Relaxed structures: Re3SnS4Te4

One point defect at a time was put into Re3SnS4Te4: S vacancy (next to 2 Re); Sn-on-Te antisite (next to 2 Re and 1 Sn). The perfect cell has 24 atoms. Its lattice was held, and the atoms relaxed.

A neutral S vacancy (next to 2 Re) in Re3SnS4Te4 (R3m), 24-atom cell, relaxed in r2SCAN:
23
Lattice="-7.0818 0 0 -3.5409 -6.133 0 3.5409 -2.0443 13.8101" pbc="T T T"
Te -3.406 -2.122 0.636
S -8.942 -5.271 0.87
S -6.988 -1.887 0.87
Sn -4.293 -5.699 1.85
S -7.12 -4.067 4.298
Te -5.324 -1.015 4.532
Te -3.607 -3.984 4.554
Te -1.895 -1.017 4.554
Re -5.741 -4.863 6.008
Re -1.43 -4.872 6
Re -0.037 -2.458 6
Te -3.582 -6.109 7.369
S -7.129 -5.97 7.547
S -5.476 -3.107 7.547
S -1.692 -3.112 7.54
Sn -0.025 -4.074 9.388
S -3.354 -2.152 11.348
Te -5.153 -5.202 11.514
Te -1.691 -5.245 11.722
Te 0.156 -2.047 11.722
Re 0.184 -6.668 13.041
Re 2.325 -2.959 13.041
Re -2.011 -2.928 13.089

A neutral S vacancy (next to 2 Re) in Re3SnS4Te4 (R3m), 24-atom cell, relaxed in PBEsol:
23
Lattice="-7.002 0 0 -3.501 -6.0639 0 3.501 -2.0213 13.8" pbc="T T T"
Te -3.341 -2.114 0.657
S -8.835 -5.23 0.913
S -6.89 -1.861 0.913
Sn -4.34 -5.58 1.822
S -7.047 -4.016 4.267
Te -3.576 -3.92 4.526
Te -5.274 -0.998 4.492
Te -1.894 -1.007 4.526
Re -5.682 -4.805 5.984
Re -1.428 -4.813 5.973
Re -0.047 -2.42 5.973
Te -3.552 -6.035 7.33
S -7.059 -5.912 7.516
S -5.412 -3.059 7.516
S -1.689 -3.068 7.514
Sn -0.028 -4.027 9.386
S -3.29 -2.143 11.364
Te -5.076 -5.155 11.532
Te -1.659 -5.201 11.741
Te 0.174 -2.027 11.741
Re 0.21 -6.601 13.062
Re -1.958 -2.912 13.109
Re 2.321 -2.945 13.062

A neutral Sn-on-Te antisite (next to 2 Re and 1 Sn) in Re3SnS4Te4 (R3m), 24-atom cell, relaxed in r2SCAN:
24
Lattice="-7.0818 0 0 -3.5409 -6.133 0 3.5409 -2.0443 13.8101" pbc="T T T"
Te -3.541 -2.025 0.526
S -8.994 -5.206 0.704
S -5.17 -5.206 0.704
S -7.082 -2.02 0.773
Sn -3.541 -6.227 2.544
S -7.082 -4.107 4.302
Te -3.541 -4.033 4.558
Te -5.228 -1.075 4.582
Te -1.853 -1.075 4.582
Re -5.699 -4.892 6.019
Re -1.383 -4.892 6.019
Re 0 -2.513 6.016
Te -3.541 -6.145 7.397
S -5.398 -3.113 7.527
S -1.683 -3.113 7.527
S -7.082 -5.89 7.621
Sn 0 -3.869 9.376
S -3.541 -2.045 11.289
Te -5.255 -5.134 11.505
Te -1.827 -5.134 11.505
Sn 0 -2.02 11.613
Re 0 -6.56 12.971
Re -2.221 -2.85 13.031
Re 2.221 -2.85 13.031

A neutral Sn-on-Te antisite (next to 2 Re and 1 Sn) in Re3SnS4Te4 (R3m), 24-atom cell, relaxed in PBEsol:
24
Lattice="-7.002 0 0 -3.501 -6.0639 0 3.501 -2.0213 13.8" pbc="T T T"
Te -3.501 -2.009 0.526
S -8.874 -5.139 0.703
S -5.13 -5.139 0.703
S -7.002 -2.016 0.757
Sn -3.501 -6.157 2.536
S -7.002 -4.069 4.298
Te -3.501 -3.981 4.564
Te -5.161 -1.075 4.583
Te -1.841 -1.075 4.583
Re -5.627 -4.849 6.018
Re -1.375 -4.849 6.018
Re 0 -2.484 6.013
Te -3.501 -6.085 7.386
S -5.317 -3.072 7.516
S -1.685 -3.072 7.516
S -7.002 -5.829 7.621
Sn 0 -3.792 9.371
S -3.501 -2.028 11.28
Te -5.2 -5.076 11.501
Te -1.802 -5.076 11.501
Sn 0 -1.946 11.598
Re 0 -6.487 12.969
Re -2.183 -2.827 13.021
Re 2.183 -2.827 13.021
